Relaxed structures: Y2Te5

In Y2Te5, one Te atom in 20 (site 4 of 5) was replaced by P or Se. All runs used one cell of 28 atoms, in which the atoms and the lattice relaxed.

Y2Te5 (P21/m), relaxed in PBE+D3(BJ) (VASP):
{"group": "P2_1/m", "cell": {"a": 4.33, "b": 4.314, "c": 21.564, "beta": 95.76}, "sites": [["Te", "2e", 0.0416, 0.75, 0.0832], ["Te", "2e", 0.1731, 0.25, 0.3462], ["Te", "2e", 0.25, 0.75, 0.4999], ["Te", "2e", 0.3792, 0.25, 0.7584], ["Te", "2e", 0.4583, 0.75, 0.9166], ["Y", "2e", 0.099, 0.25, 0.1979], ["Y", "2e", 0.3065, 0.25, 0.613]]}

P substituting for Te (site 4 of 5) in Y2Te5 (P21/m), 1 in 20, relaxed in PBE+D3(BJ) (VASP):
28
Lattice="-4.2928 -0.0002 4.2941 4.2928 0.0002 4.2941 2.1473 21.424 0" pbc="T T T"
Y 0 4.237 1.074
Te 0 7.419 1.074
Te 2.146 10.757 1.072
Te 2.147 19.612 1.068
Te 0.001 1.763 3.221
Te -2.147 5.176 3.221
Te 2.147 5.178 3.221
Y -2.147 8.314 3.221
Y 2.147 8.318 3.221
Te -0.003 10.757 3.221
Te 4.295 10.759 3.221
Te 2.146 14.049 3.221
Y 2.147 17.197 3.221
Te -0.006 19.608 3.221
Te 4.301 19.608 3.221
Te -2.146 1.761 5.368
Te 2.147 1.761 5.368
Y 0 4.237 5.367
Te 0 7.419 5.367
Te 2.146 10.757 5.37
Y -0.002 13.254 5.366
Y 4.291 13.255 5.37
Te 0.002 16.271 5.369
Te 4.294 16.271 5.367
Te 2.147 19.612 5.373
Te 0 1.76 7.515
P 2.151 13.936 7.515
Y 2.149 16.889 7.515

Se substituting for Te (site 4 of 5) in Y2Te5 (P21/m), 1 in 20, relaxed in PBE+D3(BJ) (VASP):
28
Lattice="-4.3192 0 4.3042 4.3192 0 4.3042 2.1598 21.3686 0" pbc="T T T"
Y 0 4.229 1.076
Te 0 7.413 1.076
Te 2.16 10.72 1.074
Te 2.16 19.561 1.069
Te 0 1.767 3.228
Te -2.16 5.17 3.228
Te 2.16 5.172 3.228
Y -2.16 8.292 3.228
Y 2.16 8.297 3.228
Te -0.002 10.718 3.228
Te 4.321 10.718 3.228
Te 2.16 13.991 3.228
Y 2.16 17.148 3.228
Te -0.007 19.558 3.228
Te 4.327 19.558 3.228
Te -2.159 1.77 5.38
Te 2.16 1.77 5.38
Y 0 4.229 5.38
Te 0 7.413 5.38
Te 2.16 10.72 5.382
Y 0 13.147 5.38
Y 4.319 13.147 5.38
Te 0 16.2 5.38
Te 4.319 16.2 5.38
Te 2.16 19.561 5.388
Te 0 1.766 7.532
Se 2.159 13.915 7.532
Y 2.16 17.009 7.532
